Crystal record: Nd2Co3Al9 (Cmcm)

The starting structure is Materials Project mp-640880.

VASP relaxed the atoms and the lattice in PBE, with PBE PAW potentials (Al, Co, Nd_3), a 520 eV cutoff, Gaussian smearing of 0.1 eV and 4×4×3 k-points along the computed cell's own vectors. The spins are collinear and spin–orbit coupling is left out, so no moment has an orbital part. An atom's moment is the part within a sphere round it, so the atoms' moments needn't add up to the cell's.

Computing times, on virtual CPUs of a shared server
Method | k-points | Work | Runs | Total CPU time
PBE (VASP) | 4×4×3 | 1 cell of 28 atoms, relaxed | 4 | 2.3 h
A total includes any relaxation, mostly from another method's geometry, and further runs for band edges, spin states, other properties or references, whose cells and meshes can differ.

The 4f electrons of Nd are frozen in the core, as in Nd³⁺, so no computed moment includes theirs. By Hund's rules the free ion has 3.27 μB, from spin and orbit together, and a crystal's field can lower that. The PBE formation energy is against the pure elements, each relaxed by the same method, and has no fitted corrections. In a test on known compounds, such values lay typically 0.05 eV per atom from measured enthalpies, and over 0.18 in one case of ten. It doesn't show whether the crystal is stable against other compounds.

Net spin moment of the 28-atom cell, without the 4f electrons of Nd: PBE gives 0.00 μB
Formation energy: PBE gives −0.520 eV/atom
Volume: PBE gives 16.43 Å³ per atom

In PBE the state given has no atom with a moment of 0.1 μB or more, and no gap or one of under 0.1 eV. Its spins started with sizes of 2.5 μB on Co. The crystal was first relaxed from a start with parallel spins, and two other patterns of signs were then tried at that geometry. Both ended with much the same moments as the first. An order that wasn't tried may lie lower. The relaxation kept the symmetry of the atoms and their starting spins. Any distortions of under 0.02 Å were then averaged out.

The crystal is orthorhombic (Cmcm). Its 28-atom cell in POSCAR format:
Nd2Co3Al9
1.0
6.4289 -3.7721 0
6.4289 3.7721 0
0 0 9.483
Al Co Nd
18 6 4
Direct
0.0001 0.6649 0.9304
0.3351 0.9999 0.5696
0.872 0.128 0.25
0.3334 0.6666 0.0385
0.6666 0.3334 0.5385
0.6666 0.3334 0.9615
0.3334 0.6666 0.4615
0.9999 0.3351 0.0696
0.6649 0.0001 0.4304
0.4497 0.3383 0.25
0.6649 0.0001 0.0696
0.6617 0.5503 0.25
0.5503 0.6617 0.75
0.128 0.872 0.75
0.3351 0.9999 0.9304
0.0001 0.6649 0.5696
0.9999 0.3351 0.4304
0.3383 0.4497 0.75
0.67 0.67 0.5
0.67 0.67 0
0.33 0.33 0.5
0 0 0
0 0 0.5
0.33 0.33 0
0.6714 0.0066 0.75
0.9934 0.3286 0.75
0.3286 0.9934 0.25
0.0066 0.6714 0.25

Spin moments in μB, without the 4f electrons of Nd, in the same order of atoms:
PBE: 0.00 0.00 0.00 0.00 0.00 0.00 0.00 0.00 0.00 0.00 0.00 0.00 0.00 0.00 0.00 0.00 0.00 0.00 0.00 0.00 0.00 0.00 0.00 0.00 0.00 0.00 0.00 0.00